Computed properties of Zn4SeSTe2 (P2/m)

This crystal was built from Pb2SeTe (R-3m; itself made from PbSe by substitution) by replacing 50% of the Se by S in an ordered pattern, then replacing Pb by Zn.

Method
The geometry is from PBEsol (420 eV cutoff) under symmetry constraints. Values from the machine-learned potential MACE-MPA-0 follow a separate relaxation.

Computing times, on virtual CPUs of a shared Intel Xeon (Granite Rapids) server
Method | k-points | One run
PBEsol | 6×9×6 | 2.9 min on 1 CPU
r2SCAN | 6×9×6 | 3.1 min on 1 CPU
HSEsol | 3×5×3 | 4.5 min on 1 CPU
MACE-MPA-0 | n/a | under 1 s on 1 CPU
One run is the wall time to compute the 8-atom cell from scratch, at fixed geometry with those k-points, plus any analysis of its bands, orbitals and charges, which differs between methods.

A machine-learned potential finds that this structure, once disturbed, distorts and gains at least 231 meV per atom. The density of states is a broadened average over interpolated bands, and can be 20% or more from the value at the Fermi level itself. The formation energy's elemental references include the S8 molecule.

Properties
Property | PBEsol | MACE-MPA-0
Formation energy (eV/atom) | −0.286 | −0.303
Volume per atom (Å³) | 19.79 | 20.79
Bulk modulus (GPa) | 75 | 61
Density of states at E_F (states/eV per atom) | 0.23 | n/a
Shear modulus (GPa) | 33 | 27
Debye temperature from elasticity (K) | 274 | 251

It has no band gap in PBEsol, and the states at the Fermi level are mainly Te p and Zn s. With 8×12×8 k-points in place of 6×9×6, PBEsol gives a density of states at E_F of 0.28 states/eV per atom.

Stability
At 0 K, MACE-MPA-0 finds it unstable, with imaginary vibration at the zone centre (down to 85i cm⁻¹).

Structure
The crystal is monoclinic (P2/m). Its primitive cell in POSCAR format:
Zn4SeSTe2
1.0
-1.884 1.0877 6.3999
-1.8881 -3.2702 0
5.67 -3.2736 0.0073
S Se Te Zn
1 1 2 4
Direct
0.5 0 0.5
0.5 0.5 0
0 0 0
0 0.5 0.5
0.7246 0 0.2475
0.7197 0.5 0.7338
0.2754 0 0.7525
0.2803 0.5 0.2662